Relaxed structures: GeVCSn

In GeVCSn, every Ge atom was replaced by Ti, Zr or Pb. Each began in the structure of GeVCSn, and the atoms and the lattice relaxed within its symmetry.

GeVCSn (P3m1), spin-polarized, unstable to distortion according to a learned potential, relaxed in PBEsol (GPAW):
{"group": "P3m1", "cell": {"a": 3.415, "c": 7.019}, "sites": [["C", "1a", 0, 0, 0.1479], ["Ge", "1c", "2/3", "1/3", 0.6487], ["Sn", "1c", "2/3", "1/3", 0.0325], ["V", "1a", 0, 0, 0.4209]]}

TiVCSn (P3m1), held on the lattice of GeVCSn, spin-polarized, relaxed in PBEsol (GPAW):
{"group": "P3m1", "cell": {"a": 3.414, "c": 7.022}, "sites": [["C", "1a", 0, 0, 0.1488], ["Sn", "1c", "2/3", "1/3", 0.0414], ["Ti", "1c", "2/3", "1/3", 0.6493], ["V", "1a", 0, 0, 0.4104]]}
